Computed properties of BaAgHgGa3 (P63/mmc)

This crystal was modelled from BaAg2Sn3 (P6/mmm) by replacing Sn by Ga, then replacing 50% of the Ag by Hg in an ordered pattern.

How was it computed?
PBEsol: plane-wave DFT (our DFT code), gave the structure
HSE06: hybrid DFT (our DFT code), relaxed for itself
PET-MAD-S 1.6: machine-learned potential, relaxed for itself
r2SCAN: meta-GGA DFT (our DFT code), relaxed for itself

Computing times, on virtual CPUs of a shared AMD EPYC server
Method | k-points | One run
PBEsol (our DFT code) | 7×7×4 | 61 s on 1 CPU
r2SCAN (our DFT code) | 7×7×4 | 64 s on 1 CPU
r2SCAN-L (VASP) | 7×7×4 | not given
HSE12s (our DFT code) | 7×7×4 | 2 min on 12 CPUs
HSE06 (our DFT code) | 7×7×4 | 98 s on 12 CPUs
PET-MAD-S 1.6 | n/a | under 1 s on 1 CPU
One run is the wall time to compute the 12-atom cell from scratch, at fixed geometry with those k-points, plus any analysis of its bands, orbitals and charges, which differs between methods.

HSE06 tends to make a metal's bands too wide and its moments too large, so a GGA is often nearer to measurement. The density of states is a broadened average over interpolated bands, and can be 20% or more from the value at the Fermi level itself.

What does the calculation predict?
Property | PBEsol | HSE06 | PET-MAD-S 1.6 | r2SCAN
Formation energy (eV/atom) | −0.296 | −0.274 | −0.254 | −0.261
Volume per atom (Å³) | 21.90 | 22.92 | 22.92 | 22.61
Bulk modulus (GPa) | 58 | 50 | 51 | 55
Density of states within 0.4 eV of E_F (states/eV per atom) | 0.36 | 0.31 | n/a | 0.34
Shear modulus (GPa) | 27 | 26 | 19 | 25
Debye temperature from elasticity (K) | 215 | 212 | 181 | 209

It has no band gap in PBEsol. It has none in HSE12s or HSE06 either.

What is known of its stability?
At 0 K, PBEsol finds no imaginary vibration at the zone centre.

Where are the atoms?
data_BaAgHgGa3
_symmetry_space_group_name_H-M 'P63/mmc'
_symmetry_Int_Tables_number 194
_cell_length_a 5.815
_cell_length_b 5.815
_cell_length_c 8.975
_cell_angle_alpha 90
_cell_angle_beta 90
_cell_angle_gamma 120
loop_
_atom_site_label
_atom_site_fract_x
_atom_site_fract_y
_atom_site_fract_z
Hg1 0.6667 0.3333 0.25
Ag1 0.3333 0.6667 0.25
Ga1 0 0.5 0
Ba1 0 0 0.25